Crystal record: SrV3Mn4O12 (R-3)

The starting structure is that of Mn7PbO12 (R-3), with the Mn on one of its sites replaced by V, and Pb replaced by Sr.

VASP relaxed the atoms and the lattice in PBE+U, with PBE PAW potentials (O, V_pv, Mn_pv, Sr_sv), a 520 eV cutoff, Gaussian smearing of 0.05 eV, U = 3.25 eV on V d, U = 3.9 eV on Mn d and 4×4×4 k-points along the computed cell's own vectors. r2SCAN was run once at that geometry, with no U, from the same starting spins. The spins are collinear and spin–orbit coupling is left out, so no moment has an orbital part. An atom's moment is the part within a sphere round it, so the atoms' moments needn't add up to the cell's. In a test, such moments on V to Ni lay typically 0.2 to 0.4 μB from measured ordered moments. In a test, a search of spin orders like the one below ended with antiparallel spins for three in four known antiferromagnets, and with parallel ones for seven in eight ferromagnets.

Computing times, on virtual CPUs of a shared Intel Xeon server
Method | k-points | Work | Runs | Total CPU time
PBE+U (VASP) | 4×4×4 | 1 cell of 20 atoms, relaxed | 7 | 4.5 h
r2SCAN (VASP) | 4×4×4 | 1 cell of 20 atoms, fixed geometry | 1 | 38 min
A total includes any relaxation, mostly from another method's geometry, and further runs for band edges, spin states, other properties or references, whose cells and meshes can differ.

A machine-learned potential finds that the relaxed structure, once disturbed, distorts and gains about 30 meV per atom or more. In a metal, r2SCAN tends to overstate moments. The PBE+U formation energy is against the pure elements, each relaxed by the same method but with no U on V or Mn. It includes the fitted corrections of Wang et al. (2021) that the Materials Project uses: −0.687 eV for each O, −1.700 eV for each V and −1.668 eV for each Mn. In a test on known compounds, such values lay typically 0.05 eV per atom from measured enthalpies, and over 0.18 in one case of ten. It doesn't show whether the crystal is stable against other compounds.

Property | Method and value
Net spin moment of the 20-atom cell | PBE+U gives 21.00 μB, r2SCAN gives 21.00 μB
Formation energy | PBE+U gives −2.252 eV/atom
Volume | PBE+U gives 10.86 Å³ per atom

In PBE+U the state given has parallel spins, and no gap or one of under 0.1 eV. Its spins started with sizes of 3 μB on V and 5 μB on Mn. The crystal was first relaxed from a start with parallel spins, and two other patterns of signs were then tried at that geometry. The first state is the one given. The nearest other had antiparallel spins that don't cancel, with a net moment of 9.00 μB for this cell, and lay 91 meV per atom of Mn or V above it. An order that wasn't tried may lie lower. The relaxation kept the symmetry of the atoms and their starting spins. Any distortions of under 0.02 Å were then averaged out.

The crystal is trigonal (R-3). Its 20-atom cell in extended XYZ format, in Å:
20
Lattice="5.335 3.0801 2.2038 -5.335 3.0801 2.2038 0 -6.1603 2.2038" pbc="T T T"
O 0.976 3.54 3.895
O -3.554 -0.925 3.895
O 2.578 -2.615 3.895
O -0.976 -3.54 2.717
O 3.554 0.925 2.717
O -2.578 2.615 2.717
O 0.87 1.329 2.135
O -1.586 0.089 2.135
O 0.716 -1.418 2.135
O -0.87 -1.329 4.476
O 1.586 -0.089 4.476
O -0.716 1.418 4.476
V 0 3.08 2.204
V -2.667 -1.54 2.204
V 2.667 -1.54 2.204
Mn 0 -3.08 1.102
Mn 2.667 1.54 1.102
Mn -2.667 1.54 1.102
Mn 0 0 3.306
Sr 0 0 0

Spin moments in μB, in the same order of atoms:
PBE+U: −0.07 −0.07 −0.07 −0.07 −0.07 −0.07 −0.06 −0.06 −0.06 −0.06 −0.06 −0.06 1.88 1.88 1.88 3.95 3.95 3.95 3.59 0.00
r2SCAN: −0.02 −0.02 −0.02 −0.02 −0.02 −0.02 −0.02 −0.02 −0.02 −0.02 −0.02 −0.02 1.81 1.81 1.81 3.82 3.82 3.82 3.48 0.00